Relaxed structures: Zr3Ta4C7

One point defect at a time was put into Zr3Ta4C7: C vacancy (site 1 of 4); C vacancy (site 2 of 4); Zr vacancy (site 2 of 2). The perfect cell has 42 atoms. Its lattice was held, and the atoms relaxed.

Zr3Ta4C7 (P-1), relaxed in r2SCAN:
{"group": "P-1", "cell": {"a": 3.223, "b": 3.223, "c": 18.564, "alpha": 85.03, "beta": 85.03, "gamma": 60.0}, "sites": [["C", "1a", 0, 0, 0], ["C", "2i", 0.1414, 0.1412, 0.5759], ["C", "2i", 0.2829, 0.2829, 0.1513], ["C", "2i", 0.4292, 0.4292, 0.7125], ["Ta", "2i", 0.0732, 0.0725, 0.7811], ["Ta", "2i", 0.2149, 0.2141, 0.3562], ["Zr", "1h", 0.5, 0.5, 0.5], ["Zr", "2i", 0.358, 0.3581, 0.9258]]}

Zr3Ta4C7 (P-1), relaxed in PBEsol:
{"group": "P-1", "cell": {"a": 3.202, "b": 3.202, "c": 18.442, "alpha": 85.03, "beta": 85.03, "gamma": 60.0}, "sites": [["C", "1a", 0, 0, 0], ["C", "2i", 0.1413, 0.1415, 0.5758], ["C", "2i", 0.283, 0.283, 0.1509], ["C", "2i", 0.4291, 0.4291, 0.7126], ["Ta", "2i", 0.0724, 0.0732, 0.7813], ["Ta", "2i", 0.2141, 0.2148, 0.3563], ["Zr", "1h", 0.5, 0.5, 0.5], ["Zr", "2i", 0.358, 0.3581, 0.9259]]}

A neutral C vacancy (site 1 of 4) in Zr3Ta4C7 (P-1), 42-atom cell, relaxed in r2SCAN:
41
Lattice="4.8341 -2.7913 -0.0004 -0.0002 5.5821 -0.0004 -1.6137 0.9291 18.4711" pbc="T T T"
C 3.224 -0.001 0.002
C 1.611 2.792 0.002
C 4.833 2.791 0.002
Zr 1.611 -0.927 1.373
Zr 0.002 1.859 1.359
Zr 3.22 1.859 1.373
C 3.223 -1.861 2.792
C 1.61 0.93 2.788
C 0 3.72 2.792
Ta 0 0.015 4.045
Ta 3.237 -0.009 4.045
Ta 1.598 2.782 4.044
C 1.61 -0.93 5.311
C 0 1.86 5.311
C 3.222 1.86 5.311
Ta 3.245 -1.848 6.574
Ta 1.587 0.943 6.575
Ta 0 3.694 6.574
C -0.001 0.008 7.832
C 3.229 -0.005 7.832
C 1.603 2.786 7.832
Zr 1.61 -0.931 9.192
Zr 3.221 1.86 9.191
Zr -0.001 1.86 9.312
C 3.222 -1.862 10.66
C 1.61 0.93 10.66
C -0.001 3.72 10.66
Ta 3.103 0.067 11.86
Ta 1.73 2.859 11.86
Ta -0.001 5.443 11.86
C 1.61 -0.931 13.16
C 3.221 1.86 13.16
Ta 1.732 0.858 14.462
Ta 3.096 3.649 14.462
Ta -0.003 3.864 14.462
C -0.003 0 15.658
C 3.22 -0.001 15.657
C 1.608 2.79 15.657
Zr -0.003 1.86 17.042
Zr 1.608 -0.931 17.133
Zr 3.22 1.86 17.133

A neutral C vacancy (site 1 of 4) in Zr3Ta4C7 (P-1), 42-atom cell, relaxed in PBEsol:
41
Lattice="4.8025 -2.7729 -0.0003 -0.0001 5.5455 -0.0003 -1.6024 0.9234 18.3495" pbc="T T T"
C 0 0 0.002
C 3.201 0 0.002
C 1.6 2.772 0.002
Zr 1.601 -0.922 1.36
Zr 0.002 1.847 1.352
Zr 3.199 1.847 1.36
C 3.202 -1.849 2.767
C 1.6 0.924 2.762
C 0 3.697 2.767
Ta 0 0.01 4.013
Ta 3.21 -0.005 4.013
Ta 1.592 2.767 4.013
C 1.6 -0.924 5.275
C 0.001 1.848 5.275
C 3.201 1.848 5.274
Ta 3.218 -1.84 6.534
Ta 1.585 0.933 6.535
Ta 0 3.678 6.534
C 0 0.007 7.784
C 3.208 -0.004 7.784
C 1.594 2.768 7.784
Zr 1.6 -0.924 9.14
Zr 3.2 1.848 9.14
Zr 0 1.848 9.239
C 3.203 -1.848 10.587
C 1.598 0.925 10.587
C 0 3.694 10.587
Ta 3.091 0.063 11.782
Ta 1.71 2.836 11.782
Ta -0.001 5.418 11.782
C 1.6 -0.925 13.075
C 3.2 1.848 13.075
Ta 1.713 0.858 14.369
Ta 3.084 3.631 14.369
Ta -0.002 3.829 14.369
C -0.002 0.001 15.562
C 3.201 -0.001 15.562
C 1.597 2.772 15.562
Zr -0.002 1.848 16.937
Zr 1.599 -0.925 17.016
Zr 3.2 1.848 17.016

A neutral C vacancy (site 2 of 4) in Zr3Ta4C7 (P-1), 42-atom cell, relaxed in r2SCAN:
41
Lattice="4.8341 -2.7913 -0.0004 -0.0002 5.5821 -0.0004 -1.6137 0.9291 18.4711" pbc="T T T"
Zr 1.614 -0.932 1.373
Zr -0.002 1.861 1.372
Zr 3.221 1.862 1.372
C 3.222 -1.861 2.794
C 1.611 0.93 2.804
C -0.001 3.721 2.804
Ta -0.011 0.006 4.034
Ta 3.223 -0.01 4.034
Ta 1.62 2.795 4.034
C 1.622 -0.937 5.314
C -0.012 1.853 5.314
C 3.223 1.873 5.313
Ta 3.224 -1.862 6.64
Ta 1.611 0.93 6.57
Ta -0.001 3.721 6.57
C -0.001 0 7.846
C 3.222 -0.001 7.846
C 1.611 2.79 7.846
Zr 1.544 -0.893 9.197
Zr 3.222 1.783 9.198
Zr 0.065 1.898 9.198
C 1.61 0.93 10.628
C -0.002 3.72 10.628
Ta 0.13 -0.077 11.933
Ta 3.22 0.151 11.933
Ta 1.477 2.714 11.934
C 1.617 -0.936 13.138
C -0.009 1.856 13.138
C 3.221 1.868 13.138
Ta 3.221 -1.862 14.341
Ta 1.609 0.929 14.464
Ta -0.002 3.721 14.464
C 0.005 -0.005 15.674
C 3.221 0.006 15.673
C 1.603 2.786 15.673
Zr 1.613 -0.934 17.107
Zr -0.006 1.857 17.109
Zr 3.221 1.864 17.109
C 3.221 -1.862 18.46
C 1.609 0.929 18.467
C -0.003 3.72 18.467

A neutral C vacancy (site 2 of 4) in Zr3Ta4C7 (P-1), 42-atom cell, relaxed in PBEsol:
41
Lattice="4.8025 -2.7729 -0.0003 -0.0001 5.5455 -0.0003 -1.6024 0.9234 18.3495" pbc="T T T"
Zr 1.603 -0.926 1.363
Zr -0.002 1.848 1.363
Zr 3.201 1.85 1.362
C 3.201 -1.849 2.768
C 1.6 0.924 2.777
C 0 3.697 2.777
Ta -0.009 0.005 4.005
Ta 3.202 -0.008 4.006
Ta 1.608 2.776 4.006
C 1.611 -0.93 5.277
C -0.011 1.842 5.278
C 3.201 1.86 5.277
Ta 1.6 0.924 6.529
Ta -0.001 3.697 6.529
Ta 3.203 -1.85 6.592
C 0 -0.001 7.801
C 3.201 0.001 7.801
C 1.599 2.772 7.801
Zr 1.536 -0.888 9.138
Zr 3.201 1.774 9.139
Zr 0.064 1.885 9.139
C 1.6 0.924 10.554
C -0.001 3.696 10.554
Ta 0.12 -0.071 11.852
Ta 3.2 0.14 11.852
Ta 1.478 2.702 11.852
C 1.607 -0.929 13.054
C -0.008 1.844 13.054
C 3.2 1.855 13.054
Ta 3.2 -1.849 14.261
Ta 1.6 0.923 14.365
Ta -0.001 3.696 14.365
C 0.002 -0.002 15.578
C 3.201 0.002 15.578
C 1.597 2.77 15.578
Zr 1.602 -0.927 16.992
Zr -0.004 1.846 16.995
Zr 3.2 1.851 16.994
C 3.2 -1.849 18.339
C 1.599 0.923 18.345
C -0.002 3.696 18.345

A neutral Zr vacancy (site 2 of 2) in Zr3Ta4C7 (P-1), 42-atom cell, relaxed in r2SCAN:
41
Lattice="4.8341 -2.7913 -0.0004 -0.0002 5.5821 -0.0004 -1.6137 0.9291 18.4711" pbc="T T T"
Zr 0 1.861 1.323
Zr 3.222 1.861 1.323
C 3.272 -1.89 2.867
C 1.611 0.987 2.867
C -0.051 3.692 2.867
Ta 0.039 -0.023 3.972
Ta 3.184 -0.023 3.973
Ta 1.612 2.835 3.973
C 1.611 -0.931 5.32
C -0.001 1.86 5.325
C 3.222 1.86 5.324
Ta 3.223 -1.862 6.589
Ta 1.61 0.93 6.589
Ta -0.002 3.721 6.589
C 0.002 -0.002 7.831
C 3.218 -0.003 7.832
C 1.61 2.795 7.832
Zr 1.61 -0.931 9.245
Zr -0.002 1.86 9.239
Zr 3.221 1.861 9.238
C 3.222 -1.862 10.647
C 1.609 0.929 10.647
C -0.001 3.721 10.647
Ta -0.003 0 11.89
Ta 3.222 -0.001 11.887
Ta 1.61 2.789 11.887
C 1.606 -0.929 13.163
C -0.002 1.856 13.163
C 3.224 1.862 13.163
Ta 3.213 -1.857 14.44
Ta 1.62 0.935 14.44
Ta -0.002 3.709 14.44
C -0.002 -0.001 15.681
C 3.221 -0.001 15.658
C 1.609 2.789 15.658
Zr 1.585 -0.917 17.146
Zr -0.002 1.831 17.147
Zr 3.245 1.874 17.147
C 3.129 -1.809 18.417
C 1.701 0.981 18.417
C -0.002 3.615 18.417

A neutral Zr vacancy (site 2 of 2) in Zr3Ta4C7 (P-1), 42-atom cell, relaxed in PBEsol:
41
Lattice="4.8025 -2.7729 -0.0003 -0.0001 5.5455 -0.0003 -1.6024 0.9234 18.3495" pbc="T T T"
Zr 0 1.849 1.329
Zr 3.201 1.848 1.328
C 3.241 -1.872 2.825
C 1.6 0.97 2.825
C -0.041 3.674 2.825
Ta 0.037 -0.022 3.951
Ta 3.164 -0.022 3.952
Ta 1.601 2.815 3.952
C 1.6 -0.925 5.28
C -0.001 1.849 5.278
C 3.201 1.848 5.278
Ta 3.2 -1.848 6.54
Ta 1.599 0.922 6.539
Ta 0 3.698 6.539
C 0.002 -0.002 7.78
C 3.198 -0.002 7.781
C 1.6 2.776 7.781
Zr 1.6 -0.924 9.183
Zr -0.001 1.848 9.176
Zr 3.201 1.849 9.176
C 3.201 -1.849 10.572
C 1.599 0.923 10.572
C -0.001 3.697 10.572
Ta -0.002 0 11.81
Ta 3.201 0 11.809
Ta 1.6 2.771 11.809
C 1.597 -0.923 13.081
C -0.001 1.844 13.081
C 3.204 1.85 13.08
Ta 3.194 -1.845 14.35
Ta 1.609 0.928 14.35
Ta 0 3.687 14.35
C -0.002 0 15.591
C 3.201 -0.001 15.572
C 1.6 2.771 15.572
Zr 1.578 -0.912 17.031
Zr -0.001 1.823 17.031
Zr 3.222 1.86 17.031
C 3.123 -1.805 18.304
C 1.677 0.968 18.304
C -0.001 3.607 18.305
